Relaxed structures: V2O5

Hydrostatic pressure was applied to V2O5. The atoms and the lattice relaxed at each pressure.

V2O5 (I4/mmm), at 2.5 GPa, relaxed in r2SCAN (VASP):
{"group": "I4/mmm", "cell": {"a": 4.931, "c": 8.623}, "sites": [["O", "2a", 0, 0, 0], ["O", "8f", 0.25, 0.25, 0.25], ["V", "4e", 0, 0, 0.2013]]}

V2O5 (I4/mmm), at 2.5 GPa, relaxed in PBE (VASP):
{"group": "I4/mmm", "cell": {"a": 4.965, "c": 8.702}, "sites": [["O", "2a", 0, 0, 0], ["O", "8f", 0.25, 0.25, 0.25], ["V", "4e", 0, 0, 0.2008]]}

V2O5 (I4/mmm), at 5 GPa, relaxed in r2SCAN (VASP):
{"group": "I4/mmm", "cell": {"a": 4.921, "c": 8.519}, "sites": [["O", "2a", 0, 0, 0], ["O", "8f", 0.25, 0.25, 0.25], ["V", "4e", 0, 0, 0.2025]]}

V2O5 (I4/mmm), at 10 GPa, relaxed in r2SCAN (VASP):
{"group": "I4/mmm", "cell": {"a": 4.906, "c": 8.296}, "sites": [["O", "2a", 0, 0, 0], ["O", "8f", 0.25, 0.25, 0.25], ["V", "4e", 0, 0, 0.2055]]}

V2O5 (I4/mmm), at 10 GPa, relaxed in PBE (VASP):
{"group": "I4/mmm", "cell": {"a": 4.938, "c": 8.346}, "sites": [["O", "2a", 0, 0, 0], ["O", "8f", 0.25, 0.25, 0.25], ["V", "4e", 0, 0, 0.2053]]}
